Relaxed structures: KrF2

Hydrostatic pressure was applied to KrF2. The atoms and the lattice relaxed at each pressure.

KrF2 (P42/mnm), unstable to distortion according to a learned potential, relaxed in rVV10 (our DFT code):
{"group": "P4_2/mnm", "cell": {"a": 4.552, "c": 5.719}, "sites": [["F", "4f", 0.1978, 0.8022, 0.5], ["Kr", "2a", 0, 0, 0]]}

KrF2 (P42/mnm), unstable to distortion according to a learned potential, relaxed in r2SCAN+D3(BJ) (our DFT code):
{"group": "P4_2/mnm", "cell": {"a": 4.522, "c": 5.809}, "sites": [["F", "4f", 0.2029, 0.7971, 0.5], ["Kr", "2a", 0, 0, 0]]}

KrF2 (P42/mnm), at 2 GPa, relaxed in rVV10 (our DFT code):
{"group": "P4_2/mnm", "cell": {"a": 4.437, "c": 5.524}, "sites": [["F", "4f", 0.1914, 0.8086, 0.5], ["Kr", "2a", 0, 0, 0]]}

KrF2 (P42/mnm), at 2 GPa, relaxed in r2SCAN+D3(BJ) (our DFT code):
{"group": "P4_2/mnm", "cell": {"a": 4.396, "c": 5.568}, "sites": [["F", "4f", 0.1957, 0.8043, 0.5], ["Kr", "2a", 0, 0, 0]]}

KrF2 (P42/mnm), at 4 GPa, relaxed in HSE06+D3 (VASP):
{"group": "P4_2/mnm", "cell": {"a": 4.373, "c": 5.439}, "sites": [["F", "4f", 0.1984, 0.8016, 0.5], ["Kr", "2a", 0, 0, 0]]}

KrF2 (P42/mnm), at 4 GPa, relaxed in r2SCAN+rVV10 (our DFT code):
{"group": "P4_2/mnm", "cell": {"a": 4.309, "c": 5.396}, "sites": [["F", "4f", 0.1909, 0.8091, 0.5], ["Kr", "2a", 0, 0, 0]]}

KrF2 (P42/mnm), at 8 GPa, relaxed in HSE06+D3 (VASP):
{"group": "P4_2/mnm", "cell": {"a": 4.262, "c": 5.251}, "sites": [["F", "4f", 0.1925, 0.8075, 0.5], ["Kr", "2a", 0, 0, 0]]}

KrF2 (P42/mnm), at 8 GPa, relaxed in rVV10 (our DFT code):
{"group": "P4_2/mnm", "cell": {"a": 4.278, "c": 5.235}, "sites": [["F", "4f", 0.1841, 0.8159, 0.5], ["Kr", "2a", 0, 0, 0]]}

KrF2 (P42/mnm), at 8 GPa, relaxed in r2SCAN+D3(BJ) (our DFT code):
{"group": "P4_2/mnm", "cell": {"a": 4.235, "c": 5.249}, "sites": [["F", "4f", 0.1876, 0.8124, 0.5], ["Kr", "2a", 0, 0, 0]]}

KrF2 (P42/mnm), at 8 GPa, relaxed in r2SCAN+rVV10 (our DFT code):
{"group": "P4_2/mnm", "cell": {"a": 4.222, "c": 5.227}, "sites": [["F", "4f", 0.1869, 0.8131, 0.5], ["Kr", "2a", 0, 0, 0]]}
